Pd9SnPb2 (P-3m1)

Pd9SnPb2 was modelled from Pd3Sn (Pm-3m) by replacing 66.7% of the Sn by Pb in an ordered pattern.

We optimised the atoms and lattice with plane-wave r2SCAN in VASP, keeping the symmetry. For comparison we relaxed it with PBEsol (Quantum ESPRESSO), the machine-learned potential MACE-MPA-0 and SCAN+rVV10 (VASP).

Computing times, on virtual CPUs of a shared Intel Xeon server
Method | k-points | One run
r2SCAN (VASP) | 6×6×5 | not given
r2SCAN (GPAW) | 6×6×5 | 25 min on 8 CPUs
PBEsol (Quantum ESPRESSO) | 6×6×5 | not given
SCAN+rVV10 (VASP) | 6×6×5 | not given
MACE-MPA-0 | n/a | under 1 s on 1 CPU
One run is the wall time to compute the 12-atom cell from scratch, at fixed geometry with those k-points, plus any analysis of its bands, orbitals and charges, which differs between methods.

SCAN+rVV10 is the meta-GGA SCAN with nonlocal correlation for dispersion forces. The density of states is a broadened average over interpolated bands, and can be 20% or more from the value at the Fermi level itself.

Trigonal, P-3m1 (No. 164), with a = 5.734 Å, c = 7.024 Å
Pd 6i (0.3297, 0.1649, 0.171), 3f (0, 1/2, 1/2)
Pb 2d (1/3, 2/3, 0.163)
Sn 1b (0, 0, 1/2)

Method | Formation energy (eV/atom) | Volume per atom (Å³) | Bulk modulus (GPa) | Density of states within 0.4 eV of E_F (states/eV per atom)
r2SCAN | −0.374 | 16.67 | n/a | 0.45
PBEsol | −0.386 | 16.21 | n/a | 0.46
MACE-MPA-0 | −0.367 | 17.23 | 141 | n/a
SCAN+rVV10 | −0.353 | 16.30 | n/a | 0.45

It has no band gap in r2SCAN, and the states at the Fermi level are mainly Pd d.

At 0 K, MACE-MPA-0 finds no imaginary vibration in a supercell of 48 atoms.